Computed properties of Ru3NiGe4 (Pm)

Ru3NiGe4 was built from Ir3NiGe4 (Pm) by replacing Ir by Ru.

Method
Structure relaxed by r2SCAN in the program VASP. Relaxed separately: the machine-learned potential MACE-MPA-0.

Computing times, on virtual CPUs of a shared Intel Xeon server
Method | k-points | One run
r2SCAN (VASP) | 7×11×7 | not given
r2SCAN (GPAW) | 7×11×7 | 6.9 min on 8 CPUs
MACE-MPA-0 | n/a | under 1 s on 1 CPU
One run is the wall time to compute the 8-atom cell from scratch, at fixed geometry with those k-points, plus any analysis of its bands, orbitals and charges, which differs between methods.

The cell's proportions changed by 23% as it relaxed. The properties listed below are for a state with no moment on Ni. The density of states is a broadened average over interpolated bands, and can be 20% or more from the value at the Fermi level itself.

Structure
The crystal is monoclinic (Pm). Its primitive cell in POSCAR format:
Ru3NiGe4
1.0
5.8217 0 0.0049
0 3.0987 0
-0.0111 0 6.3889
Ni Ge Ru
1 4 3
Direct
0.9989 0 0.0033
0.8119 0 0.6456
0.3088 0 0.2585
0.7012 0.5 0.1464
0.1888 0.5 0.7707
0.4969 0 0.9005
0.5074 0.5 0.5118
0.01 0.5 0.4037

Properties
Property | r2SCAN | MACE-MPA-0
Formation energy (eV/atom) | −0.259 | −0.273
Volume per atom (Å³) | 14.41 | 14.77
Bulk modulus (GPa) | n/a | 150
Density of states at E_F (states/eV per atom) | 0.46 | n/a

It has no band gap in r2SCAN, and the states at the Fermi level are mainly Ru d.

Stability
At 0 K, MACE-MPA-0 finds no imaginary vibration in a supercell of 16 atoms.